Relaxed structures: Mg2InBi

In Mg2InBi, one Bi atom in 8 was replaced by Si, P or Pb. All runs used one cell of 32 atoms, in which the atoms and the lattice relaxed.

Mg2InBi (P4/mmm), relaxed in r2SCAN:
{"group": "P4/mmm", "cell": {"a": 4.864, "c": 4.212}, "sites": [["Bi", "1c", 0.5, 0.5, 0], ["In", "1a", 0, 0, 0], ["Mg", "2e", 0, 0.5, 0.5]]}

Mg2InBi (P4/mmm), relaxed in PBEsol:
{"group": "P4/mmm", "cell": {"a": 4.836, "c": 4.199}, "sites": [["Bi", "1c", 0.5, 0.5, 0], ["In", "1a", 0, 0, 0], ["Mg", "2e", 0, 0.5, 0.5]]}

Mg2InBi (P4/mmm), relaxed in HSE06:
{"group": "P4/mmm", "cell": {"a": 4.873, "c": 4.227}, "sites": [["Bi", "1c", 0.5, 0.5, 0], ["In", "1a", 0, 0, 0], ["Mg", "2e", 0, 0.5, 0.5]]}

Si substituting for Bi in Mg2InBi (P4/mmm), 1 in 8, relaxed in r2SCAN:
{"group": "I4/mmm", "cell": {"a": 9.641, "c": 16.789}, "sites": [["Bi", "2a", 0, 0, 0], ["Bi", "4c", 0, 0.5, 0], ["Bi", "4d", 0, 0.5, 0.25], ["Bi", "4e", 0, 0, 0.2494], ["In", "8f", 0.25, 0.25, 0.25], ["In", "8h", 0.247, 0.247, 0.5], ["Mg", "16n", 0, 0.2362, 0.382], ["Mg", "16n", 0, 0.2525, 0.1248], ["Si", "2b", 0, 0, 0.5]]}

Si substituting for Bi in Mg2InBi (P4/mmm), 1 in 8, relaxed in PBEsol:
{"group": "I4/mmm", "cell": {"a": 9.583, "c": 16.742}, "sites": [["Bi", "2a", 0, 0, 0], ["Bi", "4c", 0, 0.5, 0], ["Bi", "4d", 0, 0.5, 0.25], ["Bi", "4e", 0, 0, 0.2487], ["In", "8f", 0.25, 0.25, 0.25], ["In", "8h", 0.2466, 0.2466, 0.5], ["Mg", "16n", 0, 0.2368, 0.3813], ["Mg", "16n", 0, 0.2527, 0.1247], ["Si", "2b", 0, 0, 0.5]]}

Si substituting for Bi in Mg2InBi (P4/mmm), 1 in 8, relaxed in HSE06:
{"group": "I4/mmm", "cell": {"a": 9.659, "c": 16.846}, "sites": [["Bi", "2a", 0, 0, 0], ["Bi", "4c", 0, 0.5, 0], ["Bi", "4d", 0, 0.5, 0.25], ["Bi", "4e", 0, 0, 0.2489], ["In", "8f", 0.25, 0.25, 0.25], ["In", "8h", 0.2471, 0.2471, 0.5], ["Mg", "16n", 0, 0.2358, 0.3817], ["Mg", "16n", 0, 0.2529, 0.1249], ["Si", "2b", 0, 0, 0.5]]}

P substituting for Bi in Mg2InBi (P4/mmm), 1 in 8, relaxed in r2SCAN:
{"group": "I4/mmm", "cell": {"a": 9.69, "c": 16.631}, "sites": [["Bi", "2a", 0, 0, 0], ["Bi", "4c", 0, 0.5, 0], ["Bi", "4d", 0, 0.5, 0.25], ["Bi", "4e", 0, 0, 0.2545], ["In", "8f", 0.25, 0.25, 0.25], ["In", "8h", 0.2429, 0.2429, 0], ["Mg", "16n", 0, 0.233, 0.3896], ["Mg", "16n", 0, 0.2534, 0.1278], ["P", "2b", 0, 0, 0.5]]}

P substituting for Bi in Mg2InBi (P4/mmm), 1 in 8, relaxed in PBEsol:
{"group": "I4/mmm", "cell": {"a": 9.63, "c": 16.581}, "sites": [["Bi", "2a", 0, 0, 0], ["Bi", "4c", 0, 0.5, 0], ["Bi", "4d", 0, 0.5, 0.25], ["Bi", "4e", 0, 0, 0.2533], ["In", "8f", 0.25, 0.25, 0.25], ["In", "8h", 0.2441, 0.2441, 0], ["Mg", "16n", 0, 0.2338, 0.3881], ["Mg", "16n", 0, 0.2533, 0.1274], ["P", "2b", 0, 0, 0.5]]}

P substituting for Bi in Mg2InBi (P4/mmm), 1 in 8, relaxed in HSE06:
{"group": "I4/mmm", "cell": {"a": 9.709, "c": 16.68}, "sites": [["Bi", "2a", 0, 0, 0], ["Bi", "4c", 0, 0.5, 0], ["Bi", "4d", 0, 0.5, 0.25], ["Bi", "4e", 0, 0, 0.255], ["In", "8f", 0.25, 0.25, 0.25], ["In", "8h", 0.2422, 0.2422, 0], ["Mg", "16n", 0, 0.2324, 0.3899], ["Mg", "16n", 0, 0.2539, 0.1282], ["P", "2b", 0, 0, 0.5]]}

Pb substituting for Bi in Mg2InBi (P4/mmm), 1 in 8, relaxed in r2SCAN:
{"group": "I4/mmm", "cell": {"a": 9.697, "c": 16.928}, "sites": [["Bi", "2a", 0, 0, 0], ["Bi", "4c", 0, 0.5, 0], ["Bi", "4d", 0, 0.5, 0.25], ["Bi", "4e", 0, 0, 0.2491], ["In", "8f", 0.25, 0.25, 0.25], ["In", "8h", 0.2472, 0.2472, 0.5], ["Mg", "16n", 0, 0.2479, 0.3753], ["Mg", "16n", 0, 0.2501, 0.124], ["Pb", "2b", 0, 0, 0.5]]}

Pb substituting for Bi in Mg2InBi (P4/mmm), 1 in 8, relaxed in PBEsol:
{"group": "I4/mmm", "cell": {"a": 9.639, "c": 16.877}, "sites": [["Bi", "2a", 0, 0, 0], ["Bi", "4c", 0, 0.5, 0], ["Bi", "4d", 0, 0.5, 0.25], ["Bi", "4e", 0, 0, 0.2495], ["In", "8f", 0.25, 0.25, 0.25], ["In", "8h", 0.2477, 0.2477, 0.5], ["Mg", "16n", 0, 0.2482, 0.3753], ["Mg", "16n", 0, 0.2501, 0.1242], ["Pb", "2b", 0, 0, 0.5]]}

Pb substituting for Bi in Mg2InBi (P4/mmm), 1 in 8, relaxed in HSE06:
{"group": "I4/mmm", "cell": {"a": 9.714, "c": 16.992}, "sites": [["Bi", "2a", 0, 0, 0], ["Bi", "4c", 0, 0.5, 0], ["Bi", "4d", 0, 0.5, 0.25], ["Bi", "4e", 0, 0, 0.249], ["In", "8f", 0.25, 0.25, 0.25], ["In", "8h", 0.2472, 0.2472, 0.5], ["Mg", "16n", 0, 0.248, 0.3752], ["Mg", "16n", 0, 0.25, 0.1239], ["Pb", "2b", 0, 0, 0.5]]}
